Relaxed structures: Cu2CdSnTe4

In Cu2CdSnTe4, every Sn atom was replaced by Si, Ti or Pb. Each began in the structure of Cu2CdSnTe4, and the atoms and the lattice relaxed within its symmetry.

Cu2CdSiTe4 (I-42m), relaxed in PBE (VASP):
{"group": "I-42m", "cell": {"a": 6.208, "c": 11.966}, "sites": [["Cd", "2a", 0, 0, 0], ["Cu", "4d", 0, 0.5, 0.25], ["Si", "2b", 0, 0, 0.5], ["Te", "8i", 0.2295, 0.2295, 0.635]]}
